Relaxed structures from a DFT study of C on Zr's site in ZrO2 (P42/nmc)

They can include metastable forms and reference structures, such as a clean host or a free molecule. Learned potentials proposed many of the starting structures, and made any amorphous part.

A periodic cell (CO40Zr19, charge +3, net moment 1 μB), relaxed in HSE06:
60
Lattice="3.6008 7.2017 -5.2272 3.6008 7.2017 5.2272 7.2017 -3.6008 -5.2272" pbc="T T T"
O 9.921 2.776 -8.06
O 10.11 6.005 -7.955
O 8.055 4.523 -7.617
Zr 6.296 4.367 -6.517
Zr 9.88 4.436 -6.401
O 6.349 6.231 -5.62
O 6.139 2.621 -5.421
O 9.912 2.574 -5.411
O 9.772 6.303 -5.398
O 13.381 9.966 -5.444
O 8.055 0.901 -5.072
O 8.115 4.371 -5.041
O 4.359 4.501 -5.013
O 11.884 7.915 -5.028
O 8 8.107 -4.772
Zr 8.18 -0.84 -3.959
Zr 8.027 6.19 -4.018
Zr 11.727 9.834 -3.987
Zr 8.143 9.999 -3.963
Zr 8.152 2.644 -3.862
Zr 4.495 6.231 -3.921
Zr 4.495 2.776 -3.844
Zr 11.539 6.244 -3.793
Zr 4.658 -1.03 -3.716
O 6.337 10.283 -3.064
O 2.666 2.508 -3.026
O 6.305 5.903 -2.995
O 9.92 2.539 -2.803
O 6.311 2.779 -2.841
O 9.748 6.493 -2.754
O 9.926 9.787 -2.85
O 8.024 0.92 -2.415
O 4.425 4.366 -2.413
O 8.222 4.396 -2.415
O 11.765 8.094 -2.431
O 8.217 11.745 -2.394
O 4.643 0.799 -2.347
O 4.77 7.812 -1.971
O 7.915 8.392 -1.959
Zr 6.34 4.344 -1.454
Zr 2.734 0.884 -1.354
Zr 6.318 11.708 -1.415
Zr 2.705 4.521 -1.337
Zr 10.054 8.081 -1.314
Zr 6.372 0.809 -1.235
Zr 9.833 4.555 -1.186
O 5.631 7.296 -1.14
C 7.372 8.619 -0.835
O 6.691 9.656 -0.552
O 2.786 2.737 -0.377
O 6.417 2.574 -0.236
O 9.874 6.326 -0.096
O 4.818 4.598 0.168
O 7.885 4.627 0.186
O 7.836 7.983 0.204
O 0.998 0.881 0.474
O 4.102 8.108 0.499
Zr 4.446 6.284 1.349
O 6.316 6.509 2.089
O 4.412 8.173 3.065

A periodic cell (CO40Zr19, charge +2), relaxed in HSE06:
60
Lattice="3.6008 7.2017 -5.2272 3.6008 7.2017 5.2272 7.2017 -3.6008 -5.2272" pbc="T T T"
O 9.941 2.915 -8.162
O 10.034 6.117 -8.014
O 8.095 4.513 -7.612
Zr 6.257 4.466 -6.613
Zr 9.776 4.472 -6.511
O 6.373 2.697 -5.525
O 10.121 2.716 -5.503
O 6.221 6.232 -5.522
O 13.52 9.893 -5.531
O 10.05 6.248 -5.344
O 4.488 4.388 -5.107
O 8.223 0.924 -5.014
O 8.198 4.499 -5.019
O 8.075 7.992 -5.048
O 11.684 8.222 -5.041
Zr 4.38 6.194 -4.187
Zr 8.19 -0.838 -3.975
Zr 4.399 2.609 -4.018
Zr 8.035 2.708 -3.946
Zr 8.063 9.741 -3.86
Zr 11.693 10 -3.908
Zr 8.301 6.312 -3.845
Zr 11.828 6.597 -3.847
O 6.253 2.735 -2.866
O 9.783 2.797 -2.896
O 6.086 6.699 -2.86
O 6.293 10.018 -2.875
O 9.9 10.029 -2.91
O 2.77 2.667 -2.694
O 10.009 6.202 -2.745
O 8.319 8.056 -2.558
O 4.49 4.613 -2.462
O 4.558 0.743 -2.362
O 8.043 0.887 -2.413
O 7.961 4.678 -2.406
O 11.766 8.171 -2.412
O 8.029 11.74 -2.393
C 5.595 7.094 -1.708
O 4.735 8.012 -1.705
Zr 6.354 0.811 -1.288
Zr 6.203 4.276 -1.342
Zr 2.78 4.453 -1.28
Zr 9.742 4.516 -1.303
Zr 9.839 8.072 -1.276
Zr 6.229 11.518 -1.295
Zr 2.83 0.861 -1.224
O 5.918 6.435 -0.667
O 6.263 2.597 -0.274
O 2.742 2.653 -0.196
O 9.935 6.274 -0.194
O 6.194 9.965 -0.013
O 4.554 4.372 0.175
O 7.999 4.552 0.167
O 0.925 0.906 0.299
O 8.273 8.057 0.286
Zr 4.412 6.027 1.367
Zr 8.251 6.313 1.369
O 4.569 8.097 1.522
O 6.33 6.168 2.157
O 4.526 7.956 2.953

A periodic cell (CO40Zr19, charge +1, net moment 1 μB), relaxed in HSE06:
60
Lattice="3.6008 7.2017 -5.2272 3.6008 7.2017 5.2272 7.2017 -3.6008 -5.2272" pbc="T T T"
O 9.995 6.026 -8.06
O 10.046 2.886 -8.04
O 8.039 4.396 -7.582
Zr 6.291 4.459 -6.581
Zr 9.847 4.516 -6.421
O 6.274 6.231 -5.558
O 6.329 2.768 -5.459
O 9.835 2.64 -5.434
O 9.822 6.371 -5.447
O 13.458 9.866 -5.448
O 7.967 0.906 -5.022
O 8.198 4.511 -4.98
O 11.817 8.01 -4.987
O 7.962 8.136 -4.897
Zr 8.108 -0.923 -4.003
Zr 4.531 2.612 -3.958
Zr 4.493 6.134 -4.018
Zr 7.988 6.298 -3.956
Zr 8.131 9.995 -4.006
Zr 8.103 2.683 -3.91
Zr 11.514 6.298 -3.872
Zr 11.727 9.856 -3.901
O 6.239 5.927 -2.997
O 6.29 2.758 -2.863
O 9.829 9.697 -2.853
O 9.905 2.62 -2.837
O 9.703 6.631 -2.823
O 8.002 0.946 -2.377
O 4.391 4.355 -2.439
O 8.163 4.452 -2.36
O 11.79 8.133 -2.393
O 8.197 11.757 -2.426
O 4.57 0.839 -2.318
O 7.444 8.299 -2.254
O 5.188 8.383 -2.232
C 6.333 8.733 -1.761
Zr 6.299 11.712 -1.469
Zr 2.683 0.871 -1.388
Zr 6.27 4.454 -1.446
Zr 6.321 0.919 -1.261
Zr 2.709 4.562 -1.325
Zr 9.85 4.423 -1.214
Zr 9.939 8.108 -1.205
O 6.38 9.622 -0.821
O 2.651 2.718 -0.511
O 9.998 6.213 -0.251
O 6.343 2.662 -0.225
O 6.365 6.264 -0.234
O 4.641 4.575 0.149
O 7.916 11.581 0.157
O 0.969 0.817 0.349
O 8.082 4.476 0.29
O 8.426 8.031 0.327
O 4.182 8.118 0.341
Zr 8.18 6.276 1.323
Zr 4.481 6.357 1.294
O 2.71 3.303 1.937
O 6.249 9.64 1.994
O 6.313 6.407 2.268
O 4.387 8.152 2.923

A periodic cell (CO40Zr19), relaxed in HSE06:
60
Lattice="3.6008 7.2017 -5.2272 3.6008 7.2017 5.2272 7.2017 -3.6008 -5.2272" pbc="T T T"
O 10.038 2.886 -8.075
O 8.017 4.393 -7.593
Zr 6.289 4.455 -6.566
Zr 9.856 4.538 -6.452
O 9.819 2.656 -5.491
O 6.342 2.772 -5.452
O 6.268 6.221 -5.53
O 9.829 6.392 -5.493
O 13.501 9.827 -5.475
O 7.962 0.918 -5.004
O 8.21 4.521 -4.985
O 11.807 8.028 -4.984
O 7.947 8.138 -4.893
Zr 8.076 -0.922 -4.022
Zr 4.505 6.109 -4.013
Zr 7.994 6.288 -3.954
Zr 8.11 9.974 -3.986
Zr 4.577 2.608 -3.923
Zr 8.127 2.697 -3.9
Zr 11.526 6.298 -3.883
Zr 11.732 9.844 -3.891
O 6.256 5.939 -2.992
O 6.362 -1.188 -2.886
O 9.934 2.613 -2.866
O 6.321 2.732 -2.853
O 9.709 6.672 -2.867
O 9.82 9.685 -2.844
O 8.214 11.736 -2.452
O 8.011 0.933 -2.364
O 4.425 4.392 -2.431
O 8.18 4.48 -2.353
O 11.789 8.142 -2.389
O 4.553 0.887 -2.304
O 7.414 8.297 -2.241
O 5.152 8.352 -2.215
C 6.295 8.71 -1.744
Zr 6.311 11.702 -1.491
Zr 2.671 0.868 -1.36
Zr 6.317 0.976 -1.273
Zr 2.729 4.549 -1.332
Zr 6.299 4.594 -1.325
Zr 9.878 4.389 -1.227
Zr 9.954 8.109 -1.205
O 6.335 9.61 -0.812
O 2.578 2.709 -0.512
O 10.028 6.214 -0.316
O 6.339 2.707 -0.198
O 6.339 6.19 -0.127
O 4.49 4.509 0.136
O 7.938 11.557 0.15
O 8.181 4.444 0.28
O 8.447 8.029 0.341
O 4.163 8.114 0.347
O 0.96 0.799 0.356
Zr 4.591 6.317 1.204
Zr 8.075 6.26 1.269
O 2.689 3.269 1.95
O 6.265 9.7 1.991
O 6.308 6.429 2.36
O 4.405 8.198 2.92

A periodic cell (CO40Zr19, charge -1, net moment 1 μB), relaxed in HSE06:
60
Lattice="3.6008 7.2017 -5.2272 3.6008 7.2017 5.2272 7.2017 -3.6008 -5.2272" pbc="T T T"
O 9.956 2.858 -8.11
O 8.053 4.523 -7.581
Zr 6.299 4.46 -6.543
Zr 9.784 4.568 -6.526
O 6.375 2.709 -5.515
O 9.989 2.771 -5.515
O 6.18 6.226 -5.502
O 9.988 6.349 -5.458
O 13.62 9.859 -5.547
O 8.019 8.044 -5.054
O 8.173 4.553 -4.97
O 8.221 0.958 -4.921
O 11.743 8.175 -4.923
O 4.527 8.056 -4.701
Zr 4.476 6.111 -4.019
Zr 8.122 -0.857 -3.903
Zr 4.561 2.583 -3.896
Zr 8.135 2.74 -3.922
Zr 8.111 9.792 -3.942
Zr 11.74 9.942 -3.906
Zr 8.023 6.362 -3.813
Zr 11.664 6.428 -3.839
O 6.364 10.225 -3.053
O 2.7 2.627 -3.008
O 6.273 -0.959 -2.889
O 9.912 2.619 -2.915
O 6.313 2.728 -2.906
O 6.239 6.079 -2.938
O 9.872 6.269 -2.852
O 9.919 9.952 -2.901
O 8.175 8.118 -2.537
O 4.531 0.934 -2.361
O 4.414 4.466 -2.394
O 8.191 11.814 -2.399
O 8.039 0.915 -2.332
O 8.118 4.463 -2.304
O 11.707 8.102 -2.342
O 4.621 8.508 -1.909
Zr 6.316 11.686 -1.451
Zr 6.228 4.552 -1.362
Zr 9.783 8.093 -1.353
Zr 2.691 0.848 -1.337
Zr 6.297 0.912 -1.295
Zr 9.9 4.503 -1.261
Zr 2.68 4.509 -1.228
C 5.374 8.585 -0.807
O 5.921 9.773 -0.477
O 2.61 2.655 -0.374
O 6.283 2.711 -0.272
O 10.051 6.322 -0.297
O 6.314 6.042 -0.063
O 4.38 4.434 0.219
O 7.946 11.498 0.168
O 8.314 4.48 0.303
O 4.659 8.138 0.309
O 8.281 8.082 0.262
Zr 8.062 6.315 1.25
Zr 4.595 6.18 1.275
O 6.343 6.41 2.39
O 4.475 8.099 2.954

A periodic cell (CO40Zr19, charge -2), relaxed in HSE06:
60
Lattice="3.6008 7.2017 -5.2272 3.6008 7.2017 5.2272 7.2017 -3.6008 -5.2272" pbc="T T T"
O 10.097 5.979 -8.06
O 9.876 2.704 -8.036
O 8.129 4.501 -7.508
Zr 6.276 4.482 -6.59
Zr 9.854 4.573 -6.344
O 6.542 6.265 -5.695
O 6.393 2.702 -5.589
O 9.831 6.456 -5.478
O 9.857 2.702 -5.434
O 13.518 9.895 -5.4
O 8.109 0.941 -4.962
O 4.576 4.477 -5.044
O 8.024 8.235 -5.038
O 11.564 8.25 -4.977
O 8.252 4.524 -4.883
O 4.796 8.022 -4.621
Zr 8.192 -0.825 -3.97
Zr 4.292 2.609 -4.043
Zr 11.673 6.422 -3.985
Zr 8.118 6.456 -3.978
Zr 7.992 2.756 -3.898
Zr 4.43 6.184 -3.894
Zr 8.098 9.955 -3.911
Zr 11.715 10.015 -3.907
Zr 4.689 -0.91 -3.806
O 6.343 5.821 -3.23
O 6.163 2.69 -2.933
O 9.909 10.018 -2.938
O 6.316 10.142 -2.944
O 9.784 2.617 -2.843
O 9.886 6.135 -2.83
O 8.253 8.072 -2.556
O 4.206 4.171 -2.5
O 7.996 0.888 -2.35
O 11.687 8.024 -2.388
O 8.088 11.77 -2.36
O 4.554 0.728 -2.342
O 7.998 4.273 -2.235
O 4.697 7.764 -1.891
Zr 6.012 4.53 -1.521
C 5.2 6.666 -1.459
Zr 2.694 0.899 -1.292
Zr 6.273 1.084 -1.278
Zr 9.756 4.45 -1.319
Zr 9.805 8.024 -1.324
Zr 6.26 11.669 -1.337
Zr 2.604 4.607 -1.239
O 6.131 6.614 -0.594
O 2.613 2.751 -0.341
O 6.213 2.825 -0.302
O 10.061 6.211 -0.253
O 6.205 10.101 -0.108
O 4.477 4.57 0.209
O 8.133 4.578 0.31
O 8.378 8.018 0.316
O 4.104 8.16 0.579
Zr 4.393 6.342 1.425
O 6.341 6.217 2.063
O 6.155 9.454 2.268
O 4.445 7.684 3.199

A periodic cell (CO40Zr19, charge -3, net moment 1 μB), relaxed in HSE06:
60
Lattice="3.6008 7.2017 -5.2272 3.6008 7.2017 5.2272 7.2017 -3.6008 -5.2272" pbc="T T T"
O 10.134 6.008 -8.078
O 9.863 2.702 -8.038
O 8.172 4.531 -7.512
Zr 6.362 4.502 -6.541
Zr 9.951 4.507 -6.376
O 6.513 6.303 -5.656
O 6.318 2.698 -5.567
O 9.814 6.425 -5.505
O 9.598 2.694 -5.415
O 13.46 9.895 -5.416
O 4.59 4.536 -5.033
O 8.018 8.256 -5.044
O 8.006 0.896 -4.916
O 8.143 4.539 -4.881
O 11.456 8.255 -4.882
O 11.275 4.566 -4.675
O 4.731 8.018 -4.693
Zr 4.354 2.653 -4.088
Zr 8.225 -0.859 -3.975
Zr 11.691 6.422 -3.973
Zr 8.132 6.464 -4.016
Zr 8.025 2.74 -3.876
Zr 8.178 9.933 -3.865
Zr 11.729 10.051 -3.935
Zr 4.734 -0.894 -3.802
Zr 4.495 6.225 -3.803
O 6.388 5.843 -3.152
O 6.359 10.166 -2.984
O 6.162 2.637 -2.931
O 9.861 2.609 -2.886
O 9.977 10.017 -2.899
O 9.869 6.117 -2.847
O 8.302 8.108 -2.574
O 4.238 4.148 -2.499
O 8.174 11.757 -2.364
O 4.587 0.672 -2.314
O 8.055 0.926 -2.284
O 11.719 7.937 -2.334
O 8.013 4.192 -2.213
O 4.733 7.82 -2.022
Zr 6.037 4.566 -1.483
C 4.901 6.654 -1.369
Zr 6.361 11.712 -1.377
Zr 2.711 0.906 -1.337
Zr 6.304 1.078 -1.27
Zr 9.792 4.431 -1.341
Zr 9.836 8.008 -1.297
Zr 2.657 4.631 -1.23
O 5.958 6.524 -0.542
O 2.542 2.741 -0.412
O 6.188 2.843 -0.284
O 10.01 6.185 -0.26
O 6.194 10.175 -0.127
O 4.39 4.538 0.221
O 8.056 4.607 0.297
O 8.343 8.012 0.301
Zr 4.498 6.344 1.34
O 6.375 6.238 2.093
O 6.211 9.404 2.188
O 4.461 7.724 3.133

A periodic cell (CO40Zr19, charge -4), relaxed in HSE06:
60
Lattice="3.6008 7.2017 -5.2272 3.6008 7.2017 5.2272 7.2017 -3.6008 -5.2272" pbc="T T T"
O 9.873 2.629 -8.131
O 10.176 6.024 -8.071
O 8.233 4.525 -7.541
Zr 6.446 4.526 -6.526
Zr 10.072 4.425 -6.398
O 6.24 2.709 -5.57
O 6.487 6.336 -5.615
O 9.338 2.668 -5.549
O 9.806 6.4 -5.505
O 13.329 9.897 -5.511
O 4.587 4.591 -5.06
O 8.003 8.289 -5.04
O 8.027 4.547 -4.855
O 7.837 0.85 -4.808
O 4.661 8.009 -4.757
O 11.328 8.258 -4.756
O 11.256 4.588 -4.653
Zr 4.402 2.705 -4.132
Zr 8.174 6.482 -4.054
Zr 8.249 -0.898 -3.981
Zr 11.724 10.107 -3.983
Zr 8.005 2.719 -3.87
Zr 11.708 6.433 -3.937
Zr 4.777 -0.877 -3.776
Zr 8.239 9.939 -3.827
Zr 4.605 6.236 -3.723
O 6.482 5.892 -3.066
O 9.898 2.578 -2.993
O 6.384 10.165 -2.995
O 6.155 2.548 -2.941
O 10.032 10.031 -2.869
O 9.855 6.104 -2.84
O 8.35 8.141 -2.582
O 4.329 4.155 -2.529
O 8.238 11.746 -2.389
O 4.602 0.603 -2.26
O 8.098 0.955 -2.19
O 8.029 4.131 -2.204
O 11.736 7.839 -2.244
O 4.74 7.789 -2.121
Zr 9.824 4.432 -1.378
Zr 6.109 4.635 -1.412
Zr 6.429 11.743 -1.421
Zr 2.727 0.928 -1.341
Zr 2.743 4.661 -1.279
C 4.734 6.617 -1.34
Zr 9.863 7.993 -1.256
Zr 6.324 1.067 -1.247
O 5.856 6.506 -0.492
O 2.494 2.761 -0.448
O 6.179 2.859 -0.271
O 9.953 6.147 -0.256
O 6.163 10.25 -0.119
O 4.346 4.536 0.218
O 7.925 4.674 0.272
O 8.312 8.012 0.311
Zr 4.576 6.358 1.306
O 6.411 6.231 2.133
O 6.271 9.395 2.166
O 4.479 7.736 3.089

A periodic cell (CO40Zr19, charge +4, net moment 2 μB), relaxed in HSE06:
60
Lattice="3.6008 7.2017 -5.2272 3.6008 7.2017 5.2272 7.2017 -3.6008 -5.2272" pbc="T T T"
O 10.012 2.848 -8.019
O 10.11 5.973 -7.936
O 8.025 4.487 -7.617
Zr 6.239 4.352 -6.518
Zr 9.741 4.454 -6.364
O 6.291 6.223 -5.604
O 6.142 2.605 -5.41
O 9.886 2.62 -5.372
O 9.752 6.297 -5.373
O 13.398 9.958 -5.42
O 8.083 0.916 -5.11
O 4.367 4.46 -5.061
O 11.885 7.893 -5.062
O 8.07 4.396 -5.04
O 7.973 8.11 -4.752
Zr 8.152 -0.81 -4.003
Zr 4.497 6.186 -4.034
Zr 8.019 6.213 -3.979
Zr 11.741 9.845 -3.966
Zr 8.119 10.029 -3.986
Zr 8.13 2.644 -3.864
Zr 4.49 2.749 -3.813
Zr 11.559 6.229 -3.811
Zr 4.659 -1.039 -3.702
O 2.656 2.471 -3.011
O 6.282 5.926 -2.987
O 6.303 10.21 -3.042
O 9.882 2.529 -2.777
O 6.313 2.764 -2.818
O 9.786 6.49 -2.751
O 9.907 9.772 -2.85
O 7.995 0.9 -2.456
O 11.827 8.147 -2.47
O 4.425 4.355 -2.449
O 8.219 4.415 -2.422
O 8.18 11.716 -2.43
O 4.643 0.792 -2.32
O 4.883 7.865 -2.014
O 7.938 8.344 -1.91
Zr 6.345 4.323 -1.456
Zr 10.11 8.099 -1.353
Zr 6.279 11.679 -1.434
Zr 2.725 0.889 -1.338
Zr 2.749 4.573 -1.323
Zr 6.376 0.806 -1.217
Zr 9.823 4.561 -1.171
O 5.6 7.32 -1.234
C 7.457 8.637 -0.784
O 6.731 9.642 -0.531
O 2.815 2.771 -0.377
O 6.418 2.575 -0.218
O 9.888 6.343 -0.097
O 4.803 4.666 0.135
O 7.906 4.628 0.187
O 7.831 7.972 0.262
O 4.196 8.107 0.435
O 1.009 0.898 0.45
Zr 4.424 6.323 1.421
O 6.319 6.477 2.124
O 4.393 8.111 3.033

A periodic cell (CO40Zr19, charge +4), relaxed in DD-RSH-CAM:
60
Lattice="3.6008 7.2017 -5.2272 3.6008 7.2017 5.2272 7.2017 -3.6008 -5.2272" pbc="T T T"
O 9.891 2.773 -8.107
O 10.004 6.042 -7.97
O 7.999 4.491 -7.662
Zr 6.246 4.431 -6.486
Zr 9.723 4.378 -6.546
Zr 9.935 7.904 -6.377
O 6.36 6.284 -5.553
O 13.298 9.978 -5.528
O 6.136 2.632 -5.448
O 9.989 2.637 -5.427
O 9.934 6.114 -5.328
O 8.105 0.904 -5.088
O 8.061 4.364 -5.069
O 4.423 4.588 -4.981
O 11.875 7.9 -5.03
O 8.2 8.033 -4.736
Zr 8.046 6.135 -3.968
Zr 8.123 9.928 -3.96
Zr 11.703 9.87 -4.04
Zr 8.131 -0.824 -3.931
Zr 8.104 2.638 -3.88
Zr 4.501 2.856 -3.861
Zr 4.551 6.294 -3.855
Zr 11.586 6.294 -3.782
O 6.307 10.243 -3.081
O 2.687 2.517 -3.011
O 9.875 2.47 -2.868
O 6.307 2.826 -2.885
O 6.33 6.002 -2.897
O 9.915 9.732 -2.881
O 9.79 6.481 -2.745
O 8.244 4.403 -2.451
O 7.96 0.885 -2.411
O 4.439 4.412 -2.397
O 11.807 8.028 -2.442
O 8.179 11.723 -2.385
O 4.622 0.768 -2.284
O 4.583 7.908 -1.941
O 7.905 8.357 -1.888
Zr 6.362 4.321 -1.457
Zr 2.699 0.867 -1.429
Zr 10.091 8.108 -1.35
Zr 6.25 11.723 -1.435
Zr 2.74 4.499 -1.307
Zr 9.836 4.595 -1.178
O 5.369 7.548 -0.865
C 7.42 8.676 -0.783
O 6.798 9.75 -0.54
O 2.846 2.679 -0.391
O 6.455 2.55 -0.291
O 9.852 6.376 -0.107
O 4.797 4.54 0.184
O 7.872 4.658 0.162
O 4.728 7.992 0.297
O 7.782 8.038 0.285
O 0.905 0.911 0.419
Zr 4.435 6.15 1.398
Zr 8.214 6.216 1.482
O 6.296 6.428 2.186
O 4.361 8.117 2.896

A periodic cell (CO40Zr19, charge +3, net moment 1 μB), relaxed in DD-RSH-CAM:
60
Lattice="3.6008 7.2017 -5.2272 3.6008 7.2017 5.2272 7.2017 -3.6008 -5.2272" pbc="T T T"
O 9.894 2.75 -8.084
O 10.105 6.03 -7.956
O 8.057 4.553 -7.594
Zr 6.301 4.377 -6.511
Zr 9.872 4.442 -6.401
O 6.359 6.244 -5.628
O 13.376 9.96 -5.467
O 6.146 2.625 -5.436
O 9.911 2.578 -5.433
O 9.774 6.295 -5.396
O 8.056 0.899 -5.059
O 8.112 4.373 -5.02
O 4.371 4.518 -4.993
O 11.882 7.904 -5.017
O 7.997 8.107 -4.743
Zr 8.182 -0.837 -3.95
Zr 8.021 6.191 -4.011
Zr 11.727 9.81 -4.007
Zr 8.148 9.993 -3.952
Zr 8.153 2.645 -3.864
Zr 4.495 6.252 -3.9
Zr 4.496 2.804 -3.842
Zr 11.537 6.231 -3.785
Zr 4.651 -1.03 -3.713
O 6.338 10.282 -3.068
O 2.672 2.512 -3.039
O 6.308 5.895 -2.991
O 6.31 2.778 -2.852
O 9.94 9.79 -2.862
O 9.924 2.527 -2.827
O 9.745 6.484 -2.755
O 8.034 0.925 -2.4
O 4.431 4.363 -2.395
O 8.218 4.381 -2.396
O 11.763 8.07 -2.419
O 8.219 11.744 -2.38
O 4.637 0.793 -2.328
O 4.706 7.777 -2.019
O 7.936 8.404 -1.938
Zr 2.729 0.888 -1.367
Zr 6.344 4.324 -1.449
Zr 6.326 11.72 -1.419
Zr 2.703 4.515 -1.34
Zr 10.065 8.078 -1.313
Zr 6.374 0.794 -1.244
Zr 9.832 4.558 -1.178
O 5.582 7.285 -1.18
C 7.416 8.655 -0.821
O 6.73 9.678 -0.553
O 2.779 2.731 -0.387
O 6.411 2.56 -0.253
O 9.865 6.331 -0.102
O 4.817 4.588 0.179
O 7.89 4.615 0.202
O 7.843 8.01 0.21
O 0.978 0.888 0.474
O 4.122 8.102 0.489
Zr 4.447 6.275 1.339
O 6.31 6.516 2.07
O 4.408 8.188 3.067

A periodic cell (CO40Zr19, charge +2), relaxed in DD-RSH-CAM:
60
Lattice="3.6008 7.2017 -5.2272 3.6008 7.2017 5.2272 7.2017 -3.6008 -5.2272" pbc="T T T"
O 9.934 2.913 -8.181
O 10.046 6.109 -8.018
O 8.095 4.518 -7.599
Zr 6.25 4.47 -6.626
Zr 9.769 4.469 -6.515
O 13.527 9.89 -5.55
O 6.389 2.7 -5.547
O 10.118 2.715 -5.513
O 6.209 6.236 -5.549
O 10.048 6.249 -5.349
O 4.501 4.393 -5.097
O 8.215 0.924 -4.999
O 8.21 4.502 -5.002
O 8.068 7.989 -5.031
O 11.678 8.228 -5.016
Zr 4.372 6.205 -4.2
Zr 8.196 -0.834 -3.969
Zr 4.398 2.624 -4.017
Zr 8.033 2.71 -3.952
Zr 8.061 9.737 -3.86
Zr 11.689 10.012 -3.908
Zr 8.318 6.312 -3.835
Zr 11.833 6.594 -3.84
O 6.252 2.753 -2.889
O 9.775 2.8 -2.907
O 6.074 6.686 -2.87
O 6.296 10.031 -2.879
O 9.898 10.049 -2.932
O 2.771 2.664 -2.695
O 10.016 6.189 -2.75
O 8.335 8.057 -2.553
O 4.476 4.601 -2.453
O 8.04 0.887 -2.389
O 7.959 4.689 -2.394
O 11.766 8.157 -2.398
O 8.024 11.76 -2.382
O 4.565 0.724 -2.34
C 5.584 7.074 -1.729
O 4.729 7.983 -1.718
Zr 6.194 4.27 -1.352
Zr 6.357 0.804 -1.277
Zr 2.777 4.448 -1.266
Zr 9.741 4.518 -1.307
Zr 9.841 8.068 -1.266
Zr 6.229 11.526 -1.296
Zr 2.838 0.865 -1.219
O 5.909 6.423 -0.698
O 6.251 2.596 -0.288
O 2.741 2.653 -0.198
O 9.931 6.272 -0.199
O 6.195 9.986 -0.003
O 4.55 4.372 0.183
O 8.01 4.55 0.173
O 0.928 0.912 0.311
O 8.297 8.064 0.311
Zr 4.405 6.028 1.369
Zr 8.259 6.313 1.382
O 4.573 8.096 1.541
O 6.33 6.152 2.123
O 4.532 7.95 2.955

A periodic cell (CO40Zr19, charge +1, net moment 1 μB), relaxed in DD-RSH-CAM:
60
Lattice="3.6008 7.2017 -5.2272 3.6008 7.2017 5.2272 7.2017 -3.6008 -5.2272" pbc="T T T"
O 9.996 6.027 -8.064
O 10.046 2.877 -8.049
O 8.039 4.403 -7.561
Zr 6.288 4.46 -6.579
Zr 9.835 4.517 -6.407
O 6.277 6.231 -5.574
O 6.334 2.774 -5.472
O 9.815 6.378 -5.452
O 13.466 9.864 -5.459
O 9.833 2.632 -5.44
O 7.965 0.905 -5.006
O 8.204 4.512 -4.963
O 11.801 8.01 -4.97
O 7.959 8.137 -4.885
Zr 8.111 -0.93 -4.003
Zr 4.529 2.61 -3.964
Zr 4.49 6.128 -4.025
Zr 7.987 6.301 -3.959
Zr 8.132 9.996 -4.011
Zr 8.101 2.682 -3.907
Zr 11.506 6.297 -3.867
Zr 11.729 9.855 -3.896
O 6.238 5.915 -3.019
O 9.91 2.618 -2.851
O 6.284 2.76 -2.877
O 9.83 9.711 -2.863
O 9.697 6.632 -2.828
O 8.002 0.952 -2.363
O 4.383 4.347 -2.436
O 11.793 8.129 -2.377
O 8.199 11.762 -2.423
O 4.57 0.84 -2.307
O 8.163 4.442 -2.34
O 7.442 8.316 -2.252
O 5.2 8.402 -2.235
C 6.337 8.751 -1.773
Zr 6.259 4.443 -1.458
Zr 6.302 11.721 -1.476
Zr 2.682 0.868 -1.393
Zr 6.321 0.917 -1.26
Zr 2.71 4.558 -1.323
Zr 9.847 4.423 -1.207
Zr 9.95 8.104 -1.194
O 6.385 9.636 -0.842
O 2.642 2.716 -0.52
O 10 6.205 -0.25
O 6.376 6.259 -0.257
O 6.337 2.662 -0.242
O 4.635 4.575 0.156
O 7.923 11.577 0.162
O 8.102 4.471 0.315
O 8.436 8.03 0.342
O 0.968 0.81 0.364
O 4.173 8.118 0.356
Zr 8.186 6.275 1.328
Zr 4.481 6.355 1.294
O 2.711 3.306 1.928
O 6.245 9.637 1.982
O 6.315 6.411 2.248
O 4.384 8.147 2.937

A periodic cell (CO40Zr19), relaxed in DD-RSH-CAM:
60
Lattice="3.6008 7.2017 -5.2272 3.6008 7.2017 5.2272 7.2017 -3.6008 -5.2272" pbc="T T T"
O 10.033 2.87 -8.085
O 8.011 4.403 -7.57
Zr 6.28 4.45 -6.557
Zr 9.836 4.541 -6.438
O 9.808 2.655 -5.501
O 6.347 2.768 -5.459
O 6.271 6.217 -5.54
O 9.82 6.396 -5.494
O 13.521 9.816 -5.487
O 7.957 0.913 -4.984
O 8.214 4.524 -4.964
O 11.781 8.033 -4.961
O 7.941 8.141 -4.884
Zr 8.076 -0.939 -4.02
Zr 4.501 6.099 -4.021
Zr 7.991 6.296 -3.955
Zr 8.111 9.977 -3.987
Zr 4.578 2.595 -3.923
Zr 8.131 2.69 -3.896
Zr 11.522 6.293 -3.874
Zr 11.729 9.836 -3.88
O 6.255 5.936 -3.001
O 6.36 -1.187 -2.887
O 9.941 2.61 -2.88
O 6.32 2.732 -2.862
O 9.702 6.672 -2.87
O 9.824 9.692 -2.849
O 8.222 11.741 -2.457
O 4.421 4.386 -2.431
O 11.792 8.137 -2.368
O 4.556 0.9 -2.29
O 8.015 0.95 -2.346
O 8.179 4.468 -2.329
O 7.405 8.333 -2.256
O 5.162 8.384 -2.231
C 6.295 8.743 -1.775
Zr 6.32 11.709 -1.506
Zr 2.668 0.863 -1.366
Zr 6.32 0.981 -1.268
Zr 2.735 4.547 -1.322
Zr 6.288 4.581 -1.343
Zr 9.881 4.387 -1.216
Zr 9.973 8.098 -1.195
O 6.334 9.63 -0.845
O 2.569 2.704 -0.522
O 10.041 6.205 -0.314
O 6.327 2.716 -0.213
O 6.349 6.162 -0.126
O 4.47 4.51 0.137
O 7.959 11.549 0.152
O 8.217 4.432 0.309
O 8.443 8.02 0.346
O 0.962 0.789 0.365
O 4.166 8.114 0.351
Zr 4.598 6.316 1.198
Zr 8.073 6.252 1.269
O 2.688 3.283 1.93
O 6.263 9.699 1.97
O 6.309 6.446 2.35
O 4.4 8.204 2.932
